MgMn2SbBi (P3m1)

This crystal was built from CaMn2SbBi (P3m1; itself made from CaMn2Sb2 by substitution) by replacing Ca by Mg.

How was it computed?
The geometry is from LDA (VASP, 500 eV cutoff) under symmetry constraints. Single-point runs followed with r2SCAN (VASP) and RPBE (GPAW).

Computing times, on virtual CPUs of a shared server
Method | k-points | One run
LDA (VASP) | 10×10×5 | not given
RPBE (GPAW) | 10×10×5 | 4 min on 2 CPUs
r2SCAN (VASP) | 10×10×5 | not given
One run is the wall time to compute the 5-atom cell from scratch, at fixed geometry with those k-points, plus any analysis of its bands, orbitals and charges, which differs between methods.

The cell's proportions changed by 44% as it relaxed. The density of states is a broadened average over interpolated bands, and can be 20% or more from the value at the Fermi level itself. The formation energy's elemental references include antiferromagnetic fcc Mn. Bulk MgMn2SbBi was computed with one antiparallel order, which can lower its symmetry. At its relaxed geometry under LDA, the parallel order ends within 15 meV per magnetic atom, so the true order is left open.

Where are the atoms?
The crystal is trigonal (P3m1). Its primitive cell in POSCAR format:
MgMn2SbBi
1.0
1.7611 3.0504 0
1.7611 -3.0504 0
0 0 -8.9958
Mg Mn Sb Bi
1 2 1 1
Direct
0 0 0.9883
0.6667 0.3333 0.5599
0.3333 0.6667 0.4555
0.3333 0.6667 0.7461
0.6667 0.3333 0.2503

What does the calculation predict?
Property | Method and value
Formation energy (eV/atom) | LDA gives 0.291
Spin moment per atom (μB) | LDA gives 0.10, r2SCAN gives 0.03, RPBE gives 0.04
Volume per atom (Å³) | LDA gives 19.33
Density of states at E_F (states/eV per atom) | LDA gives 1.12, r2SCAN gives 0.78, RPBE gives 0.94

It has no band gap in LDA, and the states at the Fermi level are mainly Mn d. The machine-learned potential MACE-MPA-0 has no result, as it relaxes the crystal to another structure.

What is known of its stability?
In LDA it is unstable against its elements.